Relaxed structures: LiAg3Pd2H4

A uniaxial stress strained LiAg3Pd2H4 along [100]. Positive strain is tensile. Indices refer to the conventional cell of the ordered crystal (Amm2). On the tetragonal axes of the simpler crystal in which Ag and Li aren't told apart, [100] is of the type <110>. The atoms and the rest of the lattice relaxed, so that the only stress is the imposed one.

LiAg3Pd2H4 (Amm2), relaxed in r2SCAN (VASP):
{"group": "Amm2", "cell": {"a": 4.571, "b": 4.582, "c": 10.71}, "sites": [["Ag", "2a", 0, 0, 0.3434], ["Ag", "2a", 0, 0, 0.6585], ["Ag", "2b", 0.5, 0, 0.8419], ["H", "2a", 0, 0, 0.1615], ["H", "2a", 0, 0, 0.8458], ["H", "2b", 0.5, 0, 0.3438], ["H", "2b", 0.5, 0, 0.659], ["Li", "2b", 0.5, 0, 0.143], ["Pd", "2a", 0, 0, 0.0025], ["Pd", "2b", 0.5, 0, 0.5005]]}

LiAg3Pd2H4 (Amm2), -1% uniaxial strain along [100], relaxed in r2SCAN (VASP):
{"group": "Amm2", "cell": {"a": 4.523, "b": 4.594, "c": 10.746}, "sites": [["Ag", "2a", 0, 0, 0.3423], ["Ag", "2a", 0, 0, 0.6584], ["Ag", "2b", 0.5, 0, 0.8415], ["H", "2a", 0, 0, 0.161], ["H", "2a", 0, 0, 0.8461], ["H", "2b", 0.5, 0, 0.3438], ["H", "2b", 0.5, 0, 0.6583], ["Li", "2b", 0.5, 0, 0.1459], ["Pd", "2a", 0, 0, 0.0025], ["Pd", "2b", 0.5, 0, 0.5002]]}

LiAg3Pd2H4 (Amm2), -1% uniaxial strain along [100], relaxed in PBE (VASP):
{"group": "Amm2", "cell": {"a": 4.539, "b": 4.596, "c": 10.9}, "sites": [["Ag", "2a", 0, 0, 0.3412], ["Ag", "2a", 0, 0, 0.6593], ["Ag", "2b", 0.5, 0, 0.8404], ["H", "2a", 0, 0, 0.1603], ["H", "2a", 0, 0, 0.8465], ["H", "2b", 0.5, 0, 0.346], ["H", "2b", 0.5, 0, 0.6586], ["Li", "2b", 0.5, 0, 0.144], ["Pd", "2a", 0, 0, 0.0025], ["Pd", "2b", 0.5, 0, 0.5011]]}

LiAg3Pd2H4 (Amm2), +1% uniaxial strain along [100], relaxed in r2SCAN (VASP):
{"group": "Amm2", "cell": {"a": 4.614, "b": 4.57, "c": 10.677}, "sites": [["Ag", "2a", 0, 0, 0.342], ["Ag", "2a", 0, 0, 0.6561], ["Ag", "2b", 0.5, 0, 0.158], ["H", "2a", 0, 0, 0.1549], ["H", "2a", 0, 0, 0.8385], ["H", "2b", 0.5, 0, 0.3407], ["H", "2b", 0.5, 0, 0.6565], ["Li", "2b", 0.5, 0, 0.8561], ["Pd", "2a", 0, 0, 0.9978], ["Pd", "2b", 0.5, 0, 0.4994]]}

LiAg3Pd2H4 (Amm2), +1% uniaxial strain along [100], relaxed in PBE (VASP):
{"group": "Amm2", "cell": {"a": 4.63, "b": 4.575, "c": 10.823}, "sites": [["Ag", "2a", 0, 0, 0.3412], ["Ag", "2a", 0, 0, 0.6575], ["Ag", "2b", 0.5, 0, 0.1593], ["H", "2a", 0, 0, 0.1548], ["H", "2a", 0, 0, 0.8394], ["H", "2b", 0.5, 0, 0.3405], ["H", "2b", 0.5, 0, 0.6545], ["Li", "2b", 0.5, 0, 0.8562], ["Pd", "2a", 0, 0, 0.998], ["Pd", "2b", 0.5, 0, 0.4987]]}

LiAg3Pd2H4 (Amm2), +2% uniaxial strain along [100], relaxed in r2SCAN (VASP):
{"group": "Amm2", "cell": {"a": 4.66, "b": 4.556, "c": 10.647}, "sites": [["Ag", "2a", 0, 0, 0.3425], ["Ag", "2a", 0, 0, 0.6559], ["Ag", "2b", 0.5, 0, 0.1579], ["H", "2a", 0, 0, 0.1557], ["H", "2a", 0, 0, 0.8386], ["H", "2b", 0.5, 0, 0.3406], ["H", "2b", 0.5, 0, 0.6569], ["Li", "2b", 0.5, 0, 0.8541], ["Pd", "2a", 0, 0, 0.9983], ["Pd", "2b", 0.5, 0, 0.4995]]}

LiAg3Pd2H4 (Amm2), +2% uniaxial strain along [100], relaxed in PBE (VASP):
{"group": "Amm2", "cell": {"a": 4.676, "b": 4.562, "c": 10.79}, "sites": [["Ag", "2a", 0, 0, 0.3414], ["Ag", "2a", 0, 0, 0.657], ["Ag", "2b", 0.5, 0, 0.1591], ["H", "2a", 0, 0, 0.1554], ["H", "2a", 0, 0, 0.8393], ["H", "2b", 0.5, 0, 0.34], ["H", "2b", 0.5, 0, 0.6547], ["Li", "2b", 0.5, 0, 0.8562], ["Pd", "2a", 0, 0, 0.9983], ["Pd", "2b", 0.5, 0, 0.4985]]}

LiAg3Pd2H4 (Amm2), +2% uniaxial strain along [100], other dimensions held, relaxed in r2SCAN (VASP):
{"group": "Amm2", "cell": {"a": 4.66, "b": 4.577, "c": 10.717}, "sites": [["Ag", "2a", 0, 0, 0.3422], ["Ag", "2a", 0, 0, 0.6554], ["Ag", "2b", 0.5, 0, 0.1576], ["H", "2a", 0, 0, 0.1548], ["H", "2a", 0, 0, 0.839], ["H", "2b", 0.5, 0, 0.3407], ["H", "2b", 0.5, 0, 0.6557], ["Li", "2b", 0.5, 0, 0.8572], ["Pd", "2a", 0, 0, 0.9981], ["Pd", "2b", 0.5, 0, 0.4992]]}

LiAg3Pd2H4 (Amm2), +2% uniaxial strain along [100], other dimensions held, relaxed in PBE (VASP):
{"group": "Amm2", "cell": {"a": 4.676, "b": 4.585, "c": 10.858}, "sites": [["Ag", "2a", 0, 0, 0.3415], ["Ag", "2a", 0, 0, 0.6569], ["Ag", "2b", 0.5, 0, 0.1589], ["H", "2a", 0, 0, 0.1549], ["H", "2a", 0, 0, 0.84], ["H", "2b", 0.5, 0, 0.3404], ["H", "2b", 0.5, 0, 0.6537], ["Li", "2b", 0.5, 0, 0.8568], ["Pd", "2a", 0, 0, 0.9984], ["Pd", "2b", 0.5, 0, 0.4985]]}
